Relaxed structures: GdScO3

Biaxial strain was applied to GdScO3 in the (001) plane. Positive strain is tensile. The atoms and the rest of the lattice relaxed, so that the only stress is the imposed one.

GdScO3 (Pnma), +1% biaxial strain in the (001) plane, spin-polarized, relaxed in PBE (VASP):
{"group": "Pnma", "cell": {"a": 5.841, "b": 8.105, "c": 5.472}, "sites": [["Gd", "4c", 0.0615, 0.75, 0.9791], ["O", "4c", 0.0527, 0.25, 0.6244], ["O", "8d", 0.1963, 0.0662, 0.1932], ["Sc", "4b", 0, 0, 0.5]]}

GdScO3 (Pnma), +2% biaxial strain in the (001) plane, spin-polarized, relaxed in PBE (VASP):
{"group": "Pnma", "cell": {"a": 5.899, "b": 8.185, "c": 5.427}, "sites": [["Gd", "4c", 0.0633, 0.75, 0.9769], ["O", "4c", 0.053, 0.25, 0.6245], ["O", "8d", 0.1968, 0.0671, 0.1927], ["Sc", "4b", 0, 0, 0.5]]}

GdScO3 (Pnma), +3% biaxial strain in the (001) plane, spin-polarized, relaxed in PBE (VASP):
{"group": "Pnma", "cell": {"a": 5.957, "b": 8.266, "c": 5.385}, "sites": [["Gd", "4c", 0.0652, 0.75, 0.9746], ["O", "4c", 0.0529, 0.25, 0.6247], ["O", "8d", 0.1974, 0.0681, 0.1926], ["Sc", "4b", 0, 0, 0.5]]}

GdScO3 (Pnma), +3% biaxial strain in the (001) plane, other dimensions held, spin-polarized, relaxed in PBE (VASP):
{"group": "Pnma", "cell": {"a": 5.957, "b": 8.266, "c": 5.517}, "sites": [["Gd", "4c", 0.0611, 0.75, 0.9768], ["O", "4c", 0.0546, 0.25, 0.6269], ["O", "8d", 0.1981, 0.0683, 0.1963], ["Sc", "4b", 0, 0, 0.5]]}
